Computed properties of TaNb2P3 (C2/m)

This crystal was derived from TaNb2N3 (C2/m; itself made from NbN by substitution) by replacing N by P.

Structure relaxed by r2SCAN in the program VASP. Relaxed separately: PBEsol (VASP) and the machine-learned potential PET-OMat-S.

Computing times, on virtual CPUs of a shared server
Method | k-points | One run
r2SCAN (VASP) | 9×9×4 | not given
r2SCAN (GPAW) | 9×9×4 | 31 min on 8 CPUs
PBEsol (VASP) | 9×9×4 | not given
r2SCAN+rVV10 (VASP) | 9×9×4 | not given
PET-OMat-S | n/a | under 1 s on 1 CPU
One run is the wall time to compute the 12-atom cell from scratch, at fixed geometry with those k-points, plus any analysis of its bands, orbitals and charges, which differs between methods.

The density of states is a broadened average over interpolated bands, and can be 20% or more from the value at the Fermi level itself. The formation energy's elemental references include orthorhombic P.

Formation energy (eV/atom): r2SCAN gives −0.657, PBEsol gives −0.670, PET-OMat-S gives −0.581
Volume per atom (Å³): r2SCAN gives 16.11, PBEsol gives 15.74, PET-OMat-S gives 16.26
Bulk modulus (GPa): PET-OMat-S gives 164
Density of states within 0.4 eV of E_F (states/eV per atom): r2SCAN gives 0.57, PBEsol gives 0.58

It has no band gap in r2SCAN, and the states at the Fermi level are mainly Nb d and Ta d.

At 0 K, PET-OMat-S finds no imaginary vibration in a supercell of 48 atoms.

data_TaNb2P3
_symmetry_space_group_name_H-M 'C2/m'
_symmetry_Int_Tables_number 12
_cell_length_a 14.091
_cell_length_b 3.408
_cell_length_c 8.713
_cell_angle_alpha 90
_cell_angle_beta 112.46
_cell_angle_gamma 90
loop_
_atom_site_label
_atom_site_fract_x
_atom_site_fract_y
_atom_site_fract_z
P1 0.8305 0 0.1633
P2 0 0 0
P3 0.3339 0 0.6658
P4 0 0.5 0.5
Nb1 0.4709 0 0.1943
Nb2 0.1383 0 0.5296
Ta1 0.1925 0 0.1402